Relaxed structures from a DFT study of interstitial Si in ZnSe (F-43m)

They can include metastable forms and reference structures, such as a clean host or a free molecule. Learned potentials proposed many of the starting structures, and made any amorphous part.

A periodic cell (Se27SiZn27, charge -1, atomic moments summing to 0.5 μB), relaxed in r2SCAN:
55
Lattice="-8.4998 0 8.4998 0 8.4998 8.4998 -8.4998 8.4998 0" pbc="T T T"
Zn -0.118 0.201 0.143
Zn -2.768 2.784 0.051
Zn -8.641 11.28 3.001
Se -4.305 4.243 4.174
Se -7.106 7.087 4.157
Se -10.059 9.81 4.263
Zn -2.934 2.821 5.614
Zn -5.708 5.681 5.591
Zn -8.541 8.459 5.621
Zn -0.333 6.004 5.92
Se -7.093 4.231 7.022
Se -9.927 7.007 7.036
Se -4.277 7.103 6.992
Se -12.786 9.858 7.013
Se -7.096 9.861 6.996
Se -10.035 12.727 7.032
Zn -5.668 2.805 8.43
Zn -2.838 5.723 8.395
Zn -11.342 8.463 8.426
Zn -5.706 8.501 8.444
Zn -8.494 11.353 8.353
Zn -8.506 5.628 8.485
Se -12.627 12.708 9.706
Se -12.785 7.029 9.803
Se -7.055 7.049 9.849
Se -9.881 9.874 9.796
Se -7.11 12.753 9.806
Se -9.91 4.213 9.935
Se -4.278 9.874 9.89
Se -15.593 9.99 9.922
Se -9.983 15.606 9.896
Zn -14.119 13.997 11.144
Zn -11.382 5.65 11.243
Zn -14.177 8.491 11.203
Zn -8.47 8.488 11.236
Zn -11.296 11.318 11.195
Zn -5.716 11.334 11.239
Zn -8.523 14.171 11.24
Zn -2.966 8.41 11.352
Si -15.286 12.345 12.225
Se -9.96 7.103 12.64
Se -12.669 9.837 12.603
Se -7.101 9.902 12.685
Se -9.923 12.733 12.658
Se -12.843 15.482 12.713
Zn -5.747 8.445 14.126
Zn -11.335 8.506 14.092
Zn -14.083 11.206 14.081
Zn -8.522 11.335 14.101
Zn -11.375 14.106 14.119
Se -15.288 13.441 14.184
Se -9.942 9.919 15.523
Se -12.596 12.608 15.612
Se -15.693 15.89 15.789
Zn -14.209 14.125 16.787

A periodic cell (Se27SiZn27, charge +1, atomic moments summing to 0.5 μB), relaxed in r2SCAN:
55
Lattice="-8.4998 0 8.4998 0 8.4998 8.4998 -8.4998 8.4998 0" pbc="T T T"
Zn -8.369 5.79 2.719
Zn -2.765 0.06 2.758
Zn -5.622 2.865 2.775
Se -4.217 4.259 4.207
Se -9.886 9.912 4.24
Se -7.03 7.087 4.265
Zn -5.651 0.063 5.605
Zn -2.802 2.864 5.602
Zn -5.593 5.669 5.645
Zn -2.794 8.398 5.725
Zn -8.474 8.511 5.652
Zn -5.668 11.318 5.69
Se -7.107 4.273 6.99
Se -9.913 7.073 7.03
Se -12.701 9.93 7.016
Se -9.85 12.712 7.046
Se -7.055 9.872 7.104
Se -4.183 6.99 7.165
Zn -8.334 0.19 8.308
Zn -5.745 2.759 8.292
Zn -14.133 5.706 8.442
Zn -11.334 8.488 8.449
Zn -10.936 14.333 8.397
Zn -11.302 2.866 8.45
Zn -8.513 5.668 8.46
Zn -5.615 8.481 8.502
Zn -8.45 11.335 8.49
Se -9.631 15.875 9.839
Se -9.894 4.248 9.886
Se -12.73 7.093 9.883
Se -7.076 7.053 9.881
Se -15.55 9.937 9.884
Se -9.899 9.883 9.865
Se -4.211 9.932 9.866
Se -7.039 12.771 9.862
Se -13.266 12.213 10.352
Si -11.562 13.701 10.594
Zn -8.498 2.834 11.301
Zn -11.309 5.681 11.288
Zn -14.161 8.497 11.295
Zn -8.488 8.484 11.29
Zn -11.326 11 11.438
Zn -5.884 5.692 11.481
Se -9.969 12.811 12.559
Se -9.897 7.076 12.721
Se -7.067 9.937 12.656
Se -12.76 15.622 12.665
Se -15.674 12.703 12.848
Se -12.772 9.761 12.881
Zn -8.476 11.342 14.048
Zn -11.367 14.214 14.123
Zn -8.511 5.705 14.175
Se -9.904 9.977 15.477
Se -12.728 12.761 15.534
Se -15.526 15.615 15.505

A periodic cell (Se27SiZn27, charge +2), relaxed in r2SCAN:
55
Lattice="-8.4998 0 8.4998 0 8.4998 8.4998 -8.4998 8.4998 0" pbc="T T T"
Si -7.007 7.071 1.325
Zn -5.619 2.823 2.849
Zn -2.863 0.05 2.857
Zn -0.04 2.884 2.869
Zn -2.801 5.639 2.86
Se -4.242 4.254 4.247
Se -9.913 9.92 4.247
Se -7.08 7.094 4.271
Zn -5.612 0.058 5.618
Zn -8.441 2.863 5.643
Zn -0.032 5.637 5.627
Zn -11.3 5.729 5.63
Zn -5.698 11.335 5.636
Zn -2.817 2.855 5.651
Zn -5.627 5.658 5.683
Zn -8.528 8.55 5.699
Zn -2.828 8.469 5.652
Se -7.075 4.263 7.076
Se -9.901 7.085 7.082
Se -4.242 7.1 7.075
Se -12.731 9.935 7.064
Se -7.063 9.922 7.075
Se -9.912 12.756 7.075
Zn -11.288 8.557 8.444
Zn -8.519 11.319 8.449
Zn -11.309 2.839 8.526
Zn -5.62 2.882 8.451
Zn -8.477 5.692 8.496
Zn -2.852 5.658 8.458
Zn -5.662 8.511 8.494
Se -9.902 4.263 9.896
Se -12.736 7.081 9.887
Se -7.07 7.095 9.9
Se -15.575 9.944 9.909
Se -9.898 9.919 9.906
Se -4.241 9.924 9.896
Se -7.063 12.747 9.889
Se -12.745 12.765 9.905
Se -9.931 15.59 9.909
Zn -5.665 5.693 11.306
Zn -8.479 8.507 11.308
Zn -11.318 11.357 11.268
Zn -8.584 14.112 11.422
Zn -14.085 8.628 11.457
Se -9.903 7.098 12.732
Se -7.075 9.922 12.73
Se -15.564 12.764 12.731
Se -12.748 15.586 12.731
Se -12.682 9.968 12.772
Se -9.936 12.716 12.762
Se -9.948 9.974 15.504
Se -12.655 12.68 15.483
Se -15.556 15.576 15.568
Zn -13.999 14.023 16.836
Zn -8.628 8.638 16.906

A periodic cell (Se27SiZn27, charge +4), relaxed in HSE06:
55
Lattice="-8.4998 0 8.4998 0 8.4998 8.4998 -8.4998 8.4998 0" pbc="T T T"
Zn -3.001 0.206 3
Zn -5.554 2.773 2.951
Zn -8.374 5.67 3.038
Se -4.248 4.338 4.25
Se -7.05 7.188 4.284
Se -9.881 9.949 4.262
Zn -5.526 0.193 5.524
Zn -2.954 2.769 5.551
Zn -8.419 2.953 5.645
Zn -11.299 5.736 5.7
Zn -5.677 5.736 5.678
Zn -8.508 8.534 5.715
Se -7.087 4.338 7.088
Se -9.909 7.127 7.09
Se -4.28 7.191 7.051
Se -12.738 9.944 7.122
Se -7.054 9.947 7.055
Se -9.937 12.745 7.06
Zn -5.646 2.951 8.416
Zn -3.043 5.66 8.368
Si -8.49 0.153 8.495
Zn -8.499 5.749 8.499
Zn -11.286 8.531 8.495
Zn -5.714 8.536 8.508
Zn -8.497 11.171 8.495
Zn -8.521 14.063 8.522
Zn -11.358 2.957 8.578
Zn -13.971 5.669 8.616
Se -15.656 9.944 9.85
Se -9.813 15.753 9.815
Se -9.908 4.333 9.908
Se -7.088 7.128 9.91
Se -12.716 7.177 9.945
Se -9.938 9.949 9.939
Se -4.259 9.951 9.882
Se -7.059 12.746 9.941
Se -12.759 12.79 9.927
Zn -11.319 5.727 11.317
Zn -5.7 5.734 11.297
Zn -8.495 8.532 11.284
Zn -11.32 11.393 11.32
Zn -8.581 2.956 11.358
Zn -14.128 8.537 11.364
Se -9.944 7.178 12.715
Se -7.121 9.947 12.739
Se -12.749 10.009 12.747
Se -15.569 12.794 12.74
Se -9.926 12.793 12.758
Se -12.757 15.576 12.757
Zn -8.619 5.665 13.966
Zn -11.366 8.538 14.123
Zn -14.175 11.396 14.172
Se -12.741 12.796 15.568
Se -9.846 9.94 15.661
Se -15.684 15.727 15.686

A periodic cell (Se27SiZn27, charge +3, net moment 1 μB), relaxed in HSE06:
55
Lattice="-8.4998 0 8.4998 0 8.4998 8.4998 -8.4998 8.4998 0" pbc="T T T"
Zn -0.13 0.129 0.131
Zn -2.693 2.697 0.144
Zn -5.684 5.681 0.242
Zn -2.703 0.13 2.705
Zn -0.139 2.701 2.698
Zn -5.665 2.864 2.866
Zn -8.479 5.675 2.859
Zn -2.872 5.666 2.872
Zn -5.678 8.473 2.868
Se -4.256 4.247 4.262
Se -7.079 7.067 4.261
Se -9.911 9.915 4.289
Zn -5.668 0.226 5.669
Zn -8.473 2.864 5.67
Zn -2.862 2.861 5.667
Zn -11.094 5.681 5.653
Zn -5.668 5.666 5.669
Zn -0.241 5.677 5.682
Zn -8.472 8.474 5.661
Zn -2.867 8.472 5.676
Zn -5.67 11.091 5.666
Se -7.077 4.246 7.08
Se -9.892 7.109 7.118
Se -4.255 7.066 7.081
Se -12.721 9.932 7.118
Se -7.111 9.882 7.117
Se -9.944 12.714 7.118
Zn -5.671 2.862 8.476
Zn -8.465 5.667 8.466
Zn -2.858 5.674 8.481
Zn -11.322 8.517 8.517
Zn -5.659 8.471 8.471
Zn -8.511 11.325 8.513
Se -9.918 4.298 9.919
Se -12.722 7.109 9.947
Se -7.114 7.109 9.896
Se -15.548 9.914 9.926
Se -9.917 9.917 9.918
Se -4.289 9.916 9.914
Se -12.721 12.714 9.895
Se -7.113 12.714 9.947
Se -9.915 15.551 9.92
Zn -5.657 5.676 11.101
Zn -8.517 8.519 11.319
Zn -11.325 11.324 11.325
Se -9.943 7.109 12.722
Se -12.721 9.882 12.724
Se -7.114 9.931 12.722
Se -9.891 12.714 12.723
Se -15.534 12.778 12.806
Se -12.764 15.542 12.771
Si -14.17 14.175 14.167
Se -9.923 9.916 15.547
Se -12.806 12.788 15.53
Se -15.567 15.542 15.571

A periodic cell (Se27SiZn27, charge +2), relaxed in HSE06:
55
Lattice="-8.4998 0 8.4998 0 8.4998 8.4998 -8.4998 8.4998 0" pbc="T T T"
Zn -0.016 0.021 0.017
Zn -2.811 2.812 0.026
Zn -5.716 5.719 0.037
Zn -2.804 0.038 2.807
Zn -0.024 2.811 2.812
Zn -8.481 5.712 2.817
Zn -5.71 8.495 2.821
Zn -5.667 2.859 2.859
Zn -2.854 5.671 2.857
Se -4.264 4.263 4.267
Se -7.088 7.09 4.268
Se -9.931 9.933 4.265
Zn -8.524 8.507 5.634
Zn -5.706 0.038 5.708
Zn -8.491 2.83 5.7
Zn -2.857 2.859 5.667
Zn -5.673 5.677 5.674
Zn -0.032 5.716 5.715
Zn -2.821 8.497 5.709
Zn -11.188 5.818 5.778
Zn -5.846 11.172 5.844
Se -7.09 4.262 7.092
Se -4.264 7.09 7.091
Se -12.761 9.933 7.087
Se -9.933 12.758 7.084
Se -9.87 7.157 7.177
Se -7.191 9.834 7.198
Zn -5.699 2.829 8.488
Zn -8.509 5.63 8.515
Zn -2.815 5.709 8.48
Zn -11.403 8.526 8.521
Zn -5.631 8.504 8.528
Zn -8.532 11.404 8.533
Se -9.931 4.259 9.936
Se -12.762 7.085 9.94
Se -7.167 7.153 9.88
Se -15.586 9.926 9.923
Se -9.881 9.868 9.886
Se -4.262 9.932 9.936
Se -12.753 12.756 9.933
Se -7.082 12.759 9.938
Se -9.922 15.586 9.924
Zn -5.766 5.81 11.193
Zn -11.233 11.256 11.229
Zn -8.518 8.524 11.404
Se -9.935 7.084 12.766
Se -12.773 9.947 12.775
Se -7.085 9.933 12.765
Se -15.557 12.745 12.781
Si -12.822 12.738 12.841
Se -9.935 12.759 12.758
Se -12.755 15.574 12.764
Se -9.921 9.925 15.59
Se -12.776 12.749 15.563
Se -15.599 15.601 15.601

A periodic cell (Se27SiZn27, charge +1, net moment 1 μB), relaxed in HSE06:
55
Lattice="-8.4998 0 8.4998 0 8.4998 8.4998 -8.4998 8.4998 0" pbc="T T T"
Si -7.249 7.445 0.78
Zn -8.499 5.733 2.827
Zn -5.663 2.92 2.862
Zn -0.031 2.883 2.895
Zn -2.995 0.131 2.974
Se -4.223 4.308 4.274
Se -7.092 7.131 4.254
Se -9.927 9.961 4.293
Zn -5.547 0.168 5.644
Zn -8.458 2.924 5.645
Zn -11.284 5.724 5.642
Zn -2.891 8.509 5.625
Zn -2.792 2.938 5.707
Zn -5.671 5.723 5.66
Zn -8.487 8.552 5.685
Se -7.076 4.303 7.081
Se -9.885 7.111 7.078
Se -4.278 7.135 7.087
Se -12.673 9.987 7.127
Se -7.078 9.962 7.089
Se -9.895 12.838 7.153
Zn -11.343 2.898 8.536
Zn -5.649 2.901 8.454
Zn -13.902 5.54 8.51
Zn -8.482 5.721 8.509
Zn -2.945 5.679 8.507
Zn -11.244 8.551 8.506
Zn -5.68 8.558 8.515
Zn -8.474 11.377 8.512
Zn -0.674 8.727 8.695
Se -9.879 4.269 9.922
Se -12.609 7.084 9.922
Se -7.083 7.13 9.93
Se -15.579 9.97 9.88
Se -9.871 9.965 9.939
Se -4.278 9.994 9.926
Se -12.795 12.753 9.949
Se -7.052 12.808 9.898
Se -10.222 15.562 10.118
Zn -5.693 5.713 11.337
Zn -14.118 8.473 11.323
Zn -11.32 11.373 11.323
Zn -11.236 5.687 11.394
Zn -8.468 8.556 11.354
Se -12.754 9.938 12.704
Se -9.902 12.782 12.728
Se -9.856 7.132 12.805
Se -7.059 9.977 12.771
Se -15.583 12.774 12.768
Se -12.796 15.593 12.797
Zn -14.172 11.33 14.138
Zn -16.981 14.196 14.211
Se -10.021 10.033 15.476
Se -12.659 12.699 15.493
Se -15.275 15.52 15.491

A periodic cell (Se27SiZn27), relaxed in HSE06:
55
Lattice="-8.4998 0 8.4998 0 8.4998 8.4998 -8.4998 8.4998 0" pbc="T T T"
Zn -2.807 2.807 0.048
Zn -5.657 5.652 0.016
Zn -8.483 5.654 2.846
Zn -2.95 5.771 2.912
Zn -0.257 3.091 3.079
Se -7.071 7.119 4.216
Se -9.937 9.836 4.243
Se -4.243 4.208 4.258
Zn -5.59 5.774 5.549
Zn -8.45 2.808 5.697
Zn -8.477 8.466 5.684
Zn -11.345 11.26 5.66
Zn -8.535 14.121 5.671
Zn -5.646 11.313 5.75
Se -7.014 4.392 6.888
Se -9.921 7.053 7.077
Se -4.209 7.083 7.079
Se -12.76 9.833 7.069
Se -7.079 9.871 7.109
Se -9.932 12.673 7.071
Zn -5.424 3.084 8.257
Zn -8.513 5.618 8.484
Zn -5.662 8.445 8.512
Zn -11.314 8.463 8.524
Zn -8.493 11.31 8.509
Zn -11.334 14.119 8.468
Zn -8.554 16.763 8.456
Se -7.531 2.838 9.471
Se -7.087 7.014 9.914
Se -12.779 7.112 9.928
Si -15.57 9.256 9.925
Se -9.892 9.87 9.924
Se -4.261 9.879 9.92
Se -12.655 12.728 9.945
Se -7.08 12.727 9.921
Se -9.99 15.463 9.934
Se -10.114 4.394 9.98
Zn -8.489 8.445 11.339
Zn -2.878 8.432 11.306
Zn -5.668 11.315 11.333
Zn -14.197 14.071 11.308
Zn -11.248 11.316 11.358
Zn -14.01 8.616 11.477
Se -7.08 9.879 12.741
Se -12.771 15.51 12.732
Se -9.921 7.082 12.791
Se -15.562 12.726 12.848
Se -9.869 12.729 12.786
Se -12.633 9.968 12.867
Zn -5.697 8.432 14.126
Zn -11.34 14.133 14.161
Zn -11.244 8.54 14.256
Se -15.57 15.466 15.515
Se -12.718 12.728 15.628
Se -9.842 9.896 15.659

A periodic cell (Se27SiZn27, charge -1, net moment 1 μB), relaxed in HSE06:
55
Lattice="-8.4998 0 8.4998 0 8.4998 8.4998 -8.4998 8.4998 0" pbc="T T T"
Zn -0.257 0.282 0.302
Se -4.207 4.228 4.214
Se -7.058 7.064 4.19
Se -9.918 9.898 4.21
Zn -8.466 2.85 5.631
Zn -5.619 5.675 5.608
Zn -8.485 8.483 5.607
Zn -11.217 11.403 5.638
Zn -14.107 8.695 5.82
Se -7.046 4.267 7.041
Se -9.904 7.053 7.023
Se -7.048 9.864 7.029
Se -9.795 12.76 7.007
Se -4.202 7.048 7.061
Se -12.599 10.033 7.098
Se -7.941 15.178 8.272
Zn -5.593 2.912 8.462
Zn -8.484 5.671 8.46
Zn -11.275 8.498 8.467
Zn -5.635 8.477 8.466
Zn -8.439 11.336 8.457
Zn -11.19 14.185 8.453
Se -9.914 4.219 9.844
Se -12.696 7.056 9.845
Se -7.042 7.047 9.885
Se -9.839 9.881 9.885
Se -4.253 9.914 9.888
Se -15.475 9.959 9.875
Se -7.01 12.649 9.936
Se -12.64 12.745 9.869
Se -10.139 15.604 10.144
Zn -8.525 2.751 11.215
Zn -8.475 14.155 11.242
Zn -11.319 5.657 11.278
Zn -14.128 8.456 11.263
Zn -8.444 8.47 11.332
Zn -11.276 11.294 11.293
Zn -5.649 11.292 11.345
Zn -14.108 14.114 11.279
Zn -3.015 8.532 11.461
Se -15.484 12.513 12.52
Se -9.871 7.009 12.685
Se -12.665 9.824 12.691
Se -9.889 12.73 12.717
Se -7.052 9.91 12.754
Se -12.836 15.554 12.78
Zn -16.802 14.026 13.896
Zn -11.26 8.418 14.129
Zn -14.116 11.245 14.079
Zn -11.348 14.152 14.095
Si -15.124 15.251 14.922
Se -9.916 9.928 15.533
Se -12.724 12.67 15.497
Zn -11.347 11.321 16.938
Zn -14.114 14.15 16.935

A periodic cell (Se27SiZn27, charge -2), relaxed in HSE06:
55
Lattice="-8.4998 0 8.4998 0 8.4998 8.4998 -8.4998 8.4998 0" pbc="T T T"
Zn -0.491 0.313 0.501
Zn -3.247 0.078 3.243
Se -7.035 7.06 4.141
Se -4.198 4.238 4.202
Se -9.929 9.897 4.24
Zn -8.503 2.939 5.572
Zn -5.593 5.696 5.598
Zn -8.475 8.451 5.584
Zn -11.302 11.337 5.65
Zn -6 0.244 5.992
Se -9.808 12.644 6.944
Se -7.023 4.276 7.026
Se -9.896 7.035 7.014
Se -4.135 7.06 7.042
Se -6.997 9.811 7.001
Se -12.702 9.971 7.089
Se -8.363 15.211 8.339
Zn -8.404 11.292 8.405
Zn -10.888 14.37 8.359
Zn -5.57 2.938 8.503
Zn -8.457 5.67 8.457
Zn -11.307 8.475 8.451
Zn -5.582 8.45 8.477
Se -12.687 6.992 9.824
Se -15.499 9.915 9.84
Se -9.835 9.871 9.842
Se -6.949 12.655 9.811
Se -12.568 12.823 9.801
Se -9.866 4.207 9.871
Se -7.009 7.033 9.897
Se -4.242 9.902 9.932
Se -10.387 15.704 10.394
Zn -8.382 14.35 10.92
Zn -14.093 8.445 11.221
Zn -11.25 11.352 11.24
Zn -11.279 5.68 11.287
Zn -8.448 8.471 11.31
Zn -16.981 11.233 11.25
Zn -5.651 11.348 11.298
Zn -14.031 14.098 11.288
Se -15.438 12.512 12.544
Se -12.611 9.817 12.622
Se -9.814 12.818 12.574
Se -9.812 6.987 12.698
Se -7.089 9.98 12.698
Se -13.014 15.505 13.007
Zn -16.742 14.012 13.963
Zn -11.298 14.108 14.033
Zn -11.208 8.445 14.103
Zn -14.052 11.202 14.057
Si -15.224 15.215 15.219
Se -12.55 12.525 15.446
Se -9.836 9.924 15.511
Zn -13.97 14.029 16.754
Zn -11.255 11.243 16.982

A periodic cell (Se27SiZn27, charge +3, net moment 1 μB), relaxed in HSE06:
55
Lattice="-8.4998 0 8.4998 0 8.4998 8.4998 -8.4998 8.4998 0" pbc="T T T"
Zn -5.573 2.79 2.929
Zn -2.954 0.146 2.951
Zn -8.475 5.693 3.002
Se -4.252 4.33 4.248
Se -9.893 9.951 4.247
Se -7.072 7.168 4.251
Zn -5.552 0.143 5.548
Zn -2.934 2.787 5.564
Zn -8.431 2.945 5.657
Zn -11.306 5.72 5.697
Zn -5.675 5.752 5.663
Zn -8.502 8.538 5.693
Se -7.075 4.342 7.077
Se -9.913 7.131 7.083
Se -4.261 7.162 7.067
Se -12.753 9.951 7.102
Se -7.062 9.951 7.063
Se -9.93 12.776 7.065
Zn -5.645 2.957 8.43
Si -8.487 0.175 8.529
Zn -13.998 5.699 8.528
Zn -8.499 5.745 8.497
Zn -3.01 5.687 8.466
Zn -11.305 8.538 8.493
Zn -5.695 8.537 8.499
Zn -8.503 11.216 8.497
Zn -8.506 14.146 8.501
Zn -11.34 2.938 8.566
Se -9.922 4.341 9.92
Se -7.081 7.13 9.912
Se -12.745 7.175 9.931
Se -9.939 9.946 9.939
Se -15.603 10.031 9.884
Se -4.251 9.951 9.893
Se -12.769 12.773 9.94
Se -7.067 12.777 9.928
Se -9.934 15.599 9.918
Zn -8.566 2.952 11.348
Zn -5.696 5.722 11.306
Zn -11.334 5.751 11.325
Zn -8.495 8.536 11.302
Zn -14.161 8.564 11.341
Zn -11.334 11.379 11.337
Se -9.935 7.172 12.739
Se -15.564 12.77 12.735
Se -7.107 9.95 12.754
Se -12.74 9.967 12.753
Se -9.932 12.768 12.776
Se -12.747 15.576 12.752
Zn -8.538 5.694 13.99
Zn -11.339 8.55 14.165
Zn -14.16 11.375 14.163
Se -9.859 9.989 15.63
Se -12.728 12.766 15.572
Se -15.594 15.623 15.581

A periodic cell (Se27SiZn27, charge +4), relaxed in DD-RSH-CAM:
55
Lattice="-8.4998 0 8.4998 0 8.4998 8.4998 -8.4998 8.4998 0" pbc="T T T"
Zn -5.562 2.78 2.944
Zn -2.979 0.183 2.978
Zn -8.38 5.672 3.042
Se -4.25 4.335 4.252
Se -7.05 7.19 4.282
Se -9.885 9.949 4.262
Zn -5.539 0.172 5.537
Zn -2.947 2.776 5.561
Zn -8.419 2.95 5.645
Zn -11.3 5.734 5.7
Zn -5.674 5.736 5.675
Zn -8.508 8.535 5.712
Se -7.083 4.339 7.085
Se -9.909 7.129 7.09
Se -4.279 7.193 7.05
Se -12.742 9.944 7.118
Se -7.051 9.947 7.053
Se -9.932 12.747 7.064
Zn -5.646 2.947 8.418
Zn -3.046 5.665 8.374
Si -8.502 0.172 8.503
Zn -8.498 5.747 8.498
Zn -11.289 8.532 8.493
Zn -5.71 8.537 8.509
Zn -8.498 11.16 8.497
Zn -8.515 14.067 8.516
Zn -11.352 2.946 8.579
Zn -13.968 5.674 8.61
Se -15.653 9.931 9.842
Se -9.806 15.757 9.809
Se -9.912 4.337 9.912
Se -7.087 7.129 9.91
Se -12.719 7.183 9.947
Se -9.942 9.945 9.944
Se -4.259 9.951 9.886
Se -7.063 12.748 9.936
Se -12.762 12.789 9.93
Zn -11.324 5.729 11.323
Zn -5.7 5.732 11.299
Zn -8.491 8.533 11.287
Zn -11.321 11.394 11.32
Zn -8.582 2.945 11.352
Zn -14.127 8.543 11.367
Se -9.946 7.185 12.716
Se -7.118 9.947 12.744
Se -12.747 10.015 12.746
Se -15.571 12.788 12.736
Se -9.93 12.792 12.761
Se -12.753 15.576 12.754
Zn -8.614 5.671 13.963
Zn -11.368 8.543 14.123
Zn -14.173 11.394 14.171
Se -12.737 12.789 15.57
Se -9.84 9.931 15.654
Se -15.698 15.753 15.699

A periodic cell (Se27SiZn27, charge +3, net moment 1 μB), relaxed in DD-RSH-CAM:
55
Lattice="-8.4998 0 8.4998 0 8.4998 8.4998 -8.4998 8.4998 0" pbc="T T T"
Zn -0.112 0.112 0.113
Zn -2.705 2.709 0.133
Zn -5.686 5.682 0.242
Zn -2.722 0.112 2.725
Zn -0.128 2.713 2.71
Zn -5.665 2.86 2.865
Zn -8.48 5.676 2.857
Zn -2.872 5.667 2.872
Zn -5.678 8.472 2.865
Se -4.258 4.247 4.263
Se -7.079 7.068 4.261
Se -9.912 9.915 4.294
Zn -5.668 0.226 5.669
Zn -8.473 2.86 5.671
Zn -2.861 2.858 5.668
Zn -11.093 5.682 5.651
Zn -5.668 5.665 5.67
Zn -0.241 5.678 5.684
Zn -8.473 8.473 5.661
Zn -2.865 8.471 5.676
Zn -5.671 11.088 5.667
Se -7.076 4.248 7.079
Se -9.893 7.114 7.12
Se -4.256 7.067 7.082
Se -12.718 9.932 7.119
Se -7.116 9.884 7.12
Se -9.943 12.711 7.12
Zn -5.671 2.858 8.475
Zn -8.465 5.667 8.466
Zn -2.856 5.673 8.482
Zn -11.32 8.517 8.518
Zn -5.66 8.471 8.473
Zn -8.512 11.323 8.515
Se -9.918 4.308 9.919
Se -12.718 7.114 9.945
Se -7.116 7.113 9.896
Se -15.544 9.916 9.925
Se -9.918 9.917 9.919
Se -4.293 9.916 9.915
Se -12.719 12.712 9.893
Se -7.116 12.712 9.947
Se -9.917 15.551 9.92
Zn -5.654 5.677 11.1
Zn -8.517 8.518 11.318
Zn -11.323 11.323 11.323
Se -9.941 7.114 12.719
Se -12.718 9.884 12.72
Se -7.117 9.932 12.719
Se -9.89 12.711 12.72
Se -15.524 12.791 12.815
Se -12.78 15.531 12.787
Si -14.17 14.173 14.167
Se -9.923 9.916 15.543
Se -12.816 12.801 15.519
Se -15.552 15.531 15.556

A periodic cell (Se27SiZn27, charge +2), relaxed in DD-RSH-CAM:
55
Lattice="-8.4998 0 8.4998 0 8.4998 8.4998 -8.4998 8.4998 0" pbc="T T T"
Zn -0.013 0.016 0.015
Zn -2.816 2.817 0.019
Zn -5.717 5.72 0.037
Zn -2.812 0.032 2.815
Zn -0.017 2.817 2.818
Zn -8.482 5.712 2.815
Zn -5.71 8.496 2.82
Zn -5.665 2.856 2.858
Zn -2.852 5.671 2.856
Se -4.262 4.263 4.265
Se -7.089 7.091 4.27
Se -9.931 9.935 4.262
Zn -8.526 8.506 5.629
Zn -5.702 0.036 5.704
Zn -8.493 2.83 5.698
Zn -2.856 2.856 5.666
Zn -5.673 5.676 5.674
Zn -0.031 5.716 5.716
Zn -2.82 8.499 5.71
Zn -11.174 5.827 5.79
Zn -5.859 11.152 5.857
Se -7.091 4.265 7.093
Se -4.267 7.091 7.092
Se -12.758 9.934 7.086
Se -9.933 12.755 7.082
Se -9.864 7.163 7.183
Se -7.2 9.827 7.207
Zn -5.697 2.829 8.491
Zn -8.51 5.625 8.516
Zn -2.813 5.709 8.482
Zn -11.406 8.526 8.522
Zn -5.625 8.503 8.53
Zn -8.533 11.406 8.535
Se -9.932 4.257 9.936
Se -12.759 7.085 9.94
Se -7.173 7.159 9.874
Se -15.591 9.925 9.921
Se -9.879 9.865 9.884
Se -4.259 9.934 9.935
Se -12.749 12.758 9.937
Se -7.08 12.755 9.938
Se -9.923 15.592 9.925
Zn -5.778 5.818 11.18
Zn -11.22 11.246 11.217
Zn -8.518 8.524 11.408
Se -9.936 7.085 12.764
Se -7.085 9.934 12.762
Se -12.774 9.959 12.774
Si -12.824 12.734 12.843
Se -15.542 12.751 12.791
Se -9.94 12.762 12.754
Se -12.759 15.559 12.77
Se -12.786 12.756 15.547
Se -9.919 9.925 15.594
Se -15.595 15.602 15.597

A periodic cell (Se27SiZn27, charge +1, net moment 1 μB), relaxed in DD-RSH-CAM:
55
Lattice="-8.4998 0 8.4998 0 8.4998 8.4998 -8.4998 8.4998 0" pbc="T T T"
Si -7.25 7.439 0.787
Zn -8.499 5.727 2.833
Zn -5.668 2.923 2.86
Zn -0.02 2.874 2.889
Zn -2.998 0.13 2.978
Se -4.223 4.308 4.273
Se -7.092 7.135 4.252
Se -9.925 9.962 4.291
Zn -8.455 2.926 5.643
Zn -11.281 5.725 5.638
Zn -2.893 8.507 5.621
Zn -5.552 0.17 5.652
Zn -2.789 2.939 5.709
Zn -5.672 5.723 5.658
Zn -8.487 8.552 5.684
Se -7.076 4.305 7.083
Se -9.885 7.111 7.078
Se -4.278 7.137 7.087
Se -12.671 9.989 7.131
Se -7.078 9.962 7.09
Se -9.892 12.843 7.157
Zn -11.343 2.9 8.531
Zn -5.655 2.894 8.455
Zn -13.89 5.534 8.507
Zn -8.483 5.721 8.511
Zn -2.947 5.677 8.508
Zn -11.241 8.551 8.507
Zn -5.68 8.558 8.516
Zn -8.473 11.377 8.513
Zn -0.69 8.735 8.692
Se -9.875 4.265 9.923
Se -12.608 7.086 9.923
Se -7.083 7.131 9.93
Se -15.586 9.945 9.867
Se -9.87 9.967 9.94
Se -4.278 9.997 9.924
Se -12.8 12.749 9.949
Se -7.053 12.819 9.892
Se -10.218 15.558 10.123
Zn -5.694 5.711 11.336
Zn -14.11 8.474 11.329
Zn -11.319 11.373 11.322
Zn -11.232 5.686 11.396
Zn -8.468 8.555 11.354
Se -12.751 9.944 12.704
Se -9.902 12.78 12.728
Se -9.852 7.133 12.808
Se -7.06 9.977 12.769
Se -15.586 12.777 12.768
Se -12.804 15.591 12.802
Zn -14.176 11.328 14.135
Zn -16.975 14.202 14.219
Se -10.026 10.043 15.459
Se -12.654 12.694 15.477
Se -15.283 15.532 15.515
